Sc2SbAsO8 (P-1)

This crystal was derived from ScSbO4 (P21/c) by replacing 50% of the Sb by As in an ordered pattern.

Structure relaxed by r2SCAN in the program VASP. Also run on that structure: the hybrid HSE06 (VASP). Relaxed separately: PBEsol (VASP).

Computing times, on virtual CPUs of a shared Intel Xeon server
Method | k-points | One run
r2SCAN (VASP) | 5×5×5 | 3.9 min on 2 CPUs
PBEsol (VASP) | 5×5×5 | 3.6 min on 1 CPU
LAK (VASP) | 5×5×5 | 2.9 min on 4 CPUs
HSE06 (VASP) | 3×3×3 | 7.1 min on 16 CPUs
M06-HF (VASP) | 3×3×3 | 12 min on 16 CPUs
HSE06+BSE (VASP) | 5×5×5 | 20 min on 16 CPUs
One run is the wall time to compute the 12-atom cell from scratch, at fixed geometry with those k-points, plus any analysis of its bands, orbitals and charges, which differs between methods. The time of a method with +BSE in its name includes its semilocal bands and screening, but not the run whose gap it borrows.

Spin-orbit coupling is left out of the properties listed below, though the crystal holds Sb. Optical values are for the mean permittivity over polarisations, from direct transitions, broadened by 0.1 eV or more, and lack excitons, local fields and phonons. They have a k-mesh of their own (8×8×8), which can leave them a few per cent off. For HSE06 they come from the transitions of r2SCAN, all moved by the difference between the direct gaps, which can jump by a few tenths of an eV where that gap changes its k-point or its bands. The onset of absorption is not the band gap. In tests on known crystals, it was typically 23% too low in PBEsol and 8% too low in r2SCAN, but 9% too high with the hybrid HSE06. In tests on transparent crystals, the index at 589 nm was typically 11% too high in PBEsol and 6% too high in r2SCAN, and 3 or 4% off with the hybrid HSE06.

Property | r2SCAN | HSE06 | PBEsol
Band gap (eV) | 2.72 | 3.89 | 2.02
Formation energy (eV/atom) | −2.502 | n/a | −2.353
Volume per atom (Å³) | 11.14 | n/a | 11.17
Onset of strong absorption (10 per μm), in eV | 4.31 | 5.36 | 3.59
Reflectance at 589 nm (%) | 12.9 | 11.1 | 15.9
Refractive index at 589 nm | 2.12 | 2.00 | 2.33

In r2SCAN the gap is direct; the valence edge is mainly O p. M06-HF typically makes a semiconductor's gap 4.5 eV too wide. The hybrid M06-HF in the program VASP disagrees on the band gap, giving 11.70 eV. Excitons were added by the Bethe-Salpeter equation (HSE06+BSE, in VASP), on r2SCAN bands moved rigidly to the gap of HSE06. The equation's k-mesh and limited bands can put its refractive index 5% off, or 10% near the absorption edge. HSE06's gap is often 1 to 3 eV too narrow in a wide-gap crystal, and about 1 eV in a thin film, which puts the excitons too low by as much, and an index up to 15% too high. In HSE06+BSE, the mean refractive index at 589 nm is 2.10.

At 0 K, the machine-learned potential SevenNet-l3i5 finds no imaginary vibration in a supercell of 24 atoms. Its r2SCAN energy of mixing from ScSbO4 and ScAsO4 in the P21/c structure is +8 meV/atom.

The crystal is triclinic (P-1). Its primitive cell in extended XYZ format, in Å:
12
Lattice="5.5827 0.0009 0.0487 0.0008 4.6598 0.0022 -1.9849 0.0021 5.1209" pbc="T T T"
O 0.333 0.813 1.952
O 3.265 3.85 3.22
O 4.427 3.098 0.709
O -0.828 1.565 4.463
O 0.668 3.408 3.438
O 2.93 1.255 1.733
O 1.917 0.958 4.198
O 1.682 3.705 0.974
Sc 0 0 0
Sc -0.992 2.331 2.562
As 1.799 0.002 2.585
Sb 2.792 2.33 0.025